Relaxed structures: Sn3Ge8Si

In Sn3Ge8Si, one Ge atom in 24 (site 4 of 8) was replaced by P or As. All runs used one cell of 36 atoms, in which the atoms and the lattice relaxed.

Sn3Ge8Si (P3m1), relaxed in r2SCAN+SOC (our DFT code):
{"group": "P3m1", "cell": {"a": 4.147, "c": 20.551}, "sites": [["Ge", "1a", 0, 0, 0.1386], ["Ge", "1a", 0, 0, 0.3533], ["Ge", "1a", 0, 0, 0.4733], ["Ge", "1a", 0, 0, 0.6879], ["Ge", "1a", 0, 0, 0.8079], ["Ge", "1c", "2/3", "1/3", 0.3162], ["Ge", "1c", "2/3", "1/3", 0.651], ["Ge", "1c", "2/3", "1/3", 0.9855], ["Si", "1a", 0, 0, 0.0215], ["Sn", "1c", "2/3", "1/3", 0.187], ["Sn", "1c", "2/3", "1/3", 0.5216], ["Sn", "1c", "2/3", "1/3", 0.856]]}

P substituting for Ge (site 4 of 8) in Sn3Ge8Si (P3m1), 1 in 24, relaxed in r2SCAN (our DFT code):
{"group": "P31m", "cell": {"a": 7.191, "c": 20.479}, "sites": [["Ge", "1a", 0, 0, 0.1901], ["Ge", "1a", 0, 0, 0.3106], ["Ge", "1a", 0, 0, 0.6456], ["Ge", "1a", 0, 0, 0.8622], ["Ge", "2b", "1/3", "2/3", 0.192], ["Ge", "2b", "1/3", "2/3", 0.3127], ["Ge", "2b", "1/3", "2/3", 0.5282], ["Ge", "2b", "1/3", "2/3", 0.6483], ["Ge", "2b", "1/3", "2/3", 0.8608], ["Ge", "3c", 0, 0.6653, 0.0136], ["Ge", "3c", 0, 0.6659, 0.6836], ["Ge", "3c", 0, 0.6687, 0.3482], ["P", "1a", 0, 0, 0.5263], ["Si", "1a", 0, 0, 0.9801], ["Si", "2b", "1/3", "2/3", 0.9786], ["Sn", "3c", 0, 0.6654, 0.1438], ["Sn", "3c", 0, 0.6681, 0.8138], ["Sn", "3c", 0, 0.6696, 0.4782]]}

P substituting for Ge (site 4 of 8) in Sn3Ge8Si (P3m1), 1 in 24, relaxed in PBEsol (our DFT code):
{"group": "P31m", "cell": {"a": 7.169, "c": 20.465}, "sites": [["Ge", "1a", 0, 0, 0.1907], ["Ge", "1a", 0, 0, 0.3111], ["Ge", "1a", 0, 0, 0.645], ["Ge", "1a", 0, 0, 0.8631], ["Ge", "2b", "1/3", "2/3", 0.1928], ["Ge", "2b", "1/3", "2/3", 0.3135], ["Ge", "2b", "1/3", "2/3", 0.5284], ["Ge", "2b", "1/3", "2/3", 0.6484], ["Ge", "2b", "1/3", "2/3", 0.8614], ["Ge", "3c", 0, 0.6651, 0.0132], ["Ge", "3c", 0, 0.6666, 0.6832], ["Ge", "3c", 0, 0.6688, 0.3486], ["P", "1a", 0, 0, 0.5263], ["Si", "1a", 0, 0, 0.9806], ["Si", "2b", "1/3", "2/3", 0.9788], ["Sn", "3c", 0, 0.6651, 0.1429], ["Sn", "3c", 0, 0.6685, 0.813], ["Sn", "3c", 0, 0.67, 0.4782]]}

P substituting for Ge (site 4 of 8) in Sn3Ge8Si (P3m1), 1 in 24, relaxed in r2SCAN+SOC (our DFT code):
{"group": "P31m", "cell": {"a": 7.185, "c": 20.493}, "sites": [["Ge", "1a", 0, 0, 0.1907], ["Ge", "1a", 0, 0, 0.3111], ["Ge", "1a", 0, 0, 0.6454], ["Ge", "1a", 0, 0, 0.8624], ["Ge", "2b", "1/3", "2/3", 0.1924], ["Ge", "2b", "1/3", "2/3", 0.3129], ["Ge", "2b", "1/3", "2/3", 0.5283], ["Ge", "2b", "1/3", "2/3", 0.6482], ["Ge", "2b", "1/3", "2/3", 0.8612], ["Ge", "3c", 0, 0.6653, 0.0135], ["Ge", "3c", 0, 0.666, 0.6835], ["Ge", "3c", 0, 0.6683, 0.3484], ["P", "1a", 0, 0, 0.5262], ["Si", "1a", 0, 0, 0.98], ["Si", "2b", "1/3", "2/3", 0.9787], ["Sn", "3c", 0, 0.6656, 0.1434], ["Sn", "3c", 0, 0.6679, 0.8134], ["Sn", "3c", 0, 0.6693, 0.4781]]}

P substituting for Ge (site 4 of 8) in Sn3Ge8Si (P3m1), 1 in 24, relaxed in LDA (CP2K):
{"group": "P31m", "cell": {"a": 7.069, "c": 20.156}, "sites": [["Ge", "1a", 0, 0, 0.1908], ["Ge", "1a", 0, 0, 0.3113], ["Ge", "1a", 0, 0, 0.6454], ["Ge", "1a", 0, 0, 0.8623], ["Ge", "2b", "1/3", "2/3", 0.1925], ["Ge", "2b", "1/3", "2/3", 0.3133], ["Ge", "2b", "1/3", "2/3", 0.528], ["Ge", "2b", "1/3", "2/3", 0.6481], ["Ge", "2b", "1/3", "2/3", 0.8608], ["Ge", "3c", 0, 0.6654, 0.0138], ["Ge", "3c", 0, 0.6663, 0.6833], ["Ge", "3c", 0, 0.6686, 0.3487], ["P", "1a", 0, 0, 0.526], ["Si", "1a", 0, 0, 0.9803], ["Si", "2b", "1/3", "2/3", 0.9788], ["Sn", "3c", 0, 0.6655, 0.1435], ["Sn", "3c", 0, 0.6682, 0.813], ["Sn", "3c", 0, 0.6688, 0.4781]]}

As substituting for Ge (site 4 of 8) in Sn3Ge8Si (P3m1), 1 in 24, relaxed in r2SCAN (our DFT code):
{"group": "P31m", "cell": {"a": 7.203, "c": 20.536}, "sites": [["As", "1a", 0, 0, 0.5261], ["Ge", "1a", 0, 0, 0.1909], ["Ge", "1a", 0, 0, 0.3114], ["Ge", "1a", 0, 0, 0.6493], ["Ge", "1a", 0, 0, 0.862], ["Ge", "2b", "1/3", "2/3", 0.191], ["Ge", "2b", "1/3", "2/3", 0.3112], ["Ge", "2b", "1/3", "2/3", 0.5283], ["Ge", "2b", "1/3", "2/3", 0.6484], ["Ge", "2b", "1/3", "2/3", 0.8618], ["Ge", "3c", 0, 0.6649, 0.6847], ["Ge", "3c", 0, 0.666, 0.0137], ["Ge", "3c", 0, 0.6663, 0.3472], ["Si", "1a", 0, 0, 0.9797], ["Si", "2b", "1/3", "2/3", 0.9792], ["Sn", "3c", 0, 0.6606, 0.4766], ["Sn", "3c", 0, "2/3", 0.1435], ["Sn", "3c", 0, 0.6668, 0.8145]]}

As substituting for Ge (site 4 of 8) in Sn3Ge8Si (P3m1), 1 in 24, relaxed in PBEsol (our DFT code):
{"group": "P31m", "cell": {"a": 7.187, "c": 20.52}, "sites": [["As", "1a", 0, 0, 0.5262], ["Ge", "1a", 0, 0, 0.1913], ["Ge", "1a", 0, 0, 0.3117], ["Ge", "1a", 0, 0, 0.649], ["Ge", "1a", 0, 0, 0.8627], ["Ge", "2b", "1/3", "2/3", 0.1916], ["Ge", "2b", "1/3", "2/3", 0.3118], ["Ge", "2b", "1/3", "2/3", 0.5284], ["Ge", "2b", "1/3", "2/3", 0.6485], ["Ge", "2b", "1/3", "2/3", 0.8624], ["Ge", "3c", 0, 0.6653, 0.6845], ["Ge", "3c", 0, 0.6659, 0.0132], ["Ge", "3c", 0, 0.6665, 0.3473], ["Si", "1a", 0, 0, 0.9801], ["Si", "2b", "1/3", "2/3", 0.9795], ["Sn", "3c", 0, 0.6609, 0.4766], ["Sn", "3c", 0, 0.6665, 0.1427], ["Sn", "3c", 0, 0.667, 0.814]]}

As substituting for Ge (site 4 of 8) in Sn3Ge8Si (P3m1), 1 in 24, relaxed in r2SCAN+SOC (our DFT code):
{"group": "P31m", "cell": {"a": 7.199, "c": 20.543}, "sites": [["As", "1a", 0, 0, 0.5261], ["Ge", "1a", 0, 0, 0.1912], ["Ge", "1a", 0, 0, 0.3116], ["Ge", "1a", 0, 0, 0.6492], ["Ge", "1a", 0, 0, 0.8621], ["Ge", "2b", "1/3", "2/3", 0.1912], ["Ge", "2b", "1/3", "2/3", 0.3113], ["Ge", "2b", "1/3", "2/3", 0.5283], ["Ge", "2b", "1/3", "2/3", 0.6484], ["Ge", "2b", "1/3", "2/3", 0.862], ["Ge", "3c", 0, 0.665, 0.6847], ["Ge", "3c", 0, 0.666, 0.0136], ["Ge", "3c", 0, 0.6661, 0.3473], ["Si", "1a", 0, 0, 0.9797], ["Si", "2b", "1/3", "2/3", 0.9792], ["Sn", "3c", 0, 0.6604, 0.4766], ["Sn", "3c", 0, 0.6667, 0.8143], ["Sn", "3c", 0, 0.6668, 0.1433]]}

As substituting for Ge (site 4 of 8) in Sn3Ge8Si (P3m1), 1 in 24, relaxed in LDA (CP2K):
{"group": "P31m", "cell": {"a": 7.083, "c": 20.207}, "sites": [["As", "1a", 0, 0, 0.5259], ["Ge", "1a", 0, 0, 0.1913], ["Ge", "1a", 0, 0, 0.3118], ["Ge", "1a", 0, 0, 0.6494], ["Ge", "1a", 0, 0, 0.862], ["Ge", "2b", "1/3", "2/3", 0.1913], ["Ge", "2b", "1/3", "2/3", 0.3116], ["Ge", "2b", "1/3", "2/3", 0.5281], ["Ge", "2b", "1/3", "2/3", 0.6483], ["Ge", "2b", "1/3", "2/3", 0.8617], ["Ge", "3c", 0, 0.6652, 0.6846], ["Ge", "3c", 0, 0.6661, 0.0139], ["Ge", "3c", 0, 0.6664, 0.3475], ["Si", "1a", 0, 0, 0.9799], ["Si", "2b", "1/3", "2/3", 0.9794], ["Sn", "3c", 0, 0.6601, 0.4765], ["Sn", "3c", 0, 0.6667, 0.1432], ["Sn", "3c", 0, 0.6669, 0.814]]}
